Crystal record: Fe2Pd2NiPt5 (P1)

Fe2Pd2NiPt5 was modelled from FePdNi3 (P-1) by replacing 83.3% of the Ni by Pt in an ordered pattern.

How was it computed?
We optimised the atoms and lattice with plane-wave r2SCAN in VASP. For comparison we relaxed it with PBEsol (VASP) and the machine-learned potential PET-OMat-S.

Computing times, on virtual CPUs of a shared Intel Xeon server
Method | k-points | One run
r2SCAN (VASP) | 8×7×6 | not given
PBEsol (VASP) | 8×7×6 | not given
PET-OMat-S | n/a | 1.1 s on 1 CPU
PBEsol+DMFT (w2dynamics) | 8×6×6 | 24 min on 16 CPUs
One run is the wall time to compute the 10-atom cell from scratch, at fixed geometry with those k-points, plus any analysis of its bands, orbitals and charges, which differs between methods. DMFT's k-points and times are for primitive cells, which can have fewer atoms, and one run covers its bands and all the iterations of its loop.

r2SCAN tends to overstate a metal's moments. The spins were started parallel, and another order may lie lower.

Where are the atoms?
data_Fe2Pd2NiPt5
_symmetry_space_group_name_H-M 'P1'
_symmetry_Int_Tables_number 1
_cell_length_a 4.719
_cell_length_b 5.473
_cell_length_c 6.066
_cell_angle_alpha 76.84
_cell_angle_beta 75.37
_cell_angle_gamma 73.38
loop_
_atom_site_label
_atom_site_fract_x
_atom_site_fract_y
_atom_site_fract_z
Fe1 0.2062 0.2948 0.5939
Fe2 0.7909 0.7053 0.4018
Pt1 0.1825 0.7975 0.5966
Ni1 0.8056 0.207 0.4014
Pt2 0.4059 0.589 0.2113
Pt3 0.6114 0.4023 0.7822
Pt4 0.4085 0.0958 0.2146
Pt5 0.5895 0.9118 0.7855
Pd1 0.9985 0.0002 0.0068
Pd2 0.001 0.4964 0.0059

What is known of its stability?
At 0 K, PET-OMat-S finds no imaginary vibration in a supercell of 80 atoms. Its r2SCAN energy of mixing from FePdNi3 and FePdPt3 in the P-1 structure is −21 meV/atom.

What does the calculation predict?
Formation energy (eV/atom): r2SCAN gives −0.209, PBEsol gives −0.129, PET-OMat-S gives −0.152
Spin moment per atom (μB): r2SCAN gives 0.99, PBEsol gives 0.90
Volume per atom (Å³): r2SCAN gives 14.32, PBEsol gives 13.91, PET-OMat-S gives 14.50
Bulk modulus (GPa): PET-OMat-S gives 91

It has no band gap in r2SCAN. The force field EAM disagrees on the bulk modulus, giving 242 GPa. Dynamical mean-field theory (PBEsol+DMFT in w2dynamics; U = 6.6 eV and J = 0.82 eV on Fe d; U = 8.5 eV and J = 0.93 eV on Ni d; U = 5.1 eV and J = 0.7 eV on Pd d) describes the paramagnet at 600 K. Such results depend on U and J. The paramagnet is a bad metal, in which d electrons of Fe scatter too strongly to form quasiparticles, so it has no mass enhancement. It has unscreened d moments of up to 2.9 μB.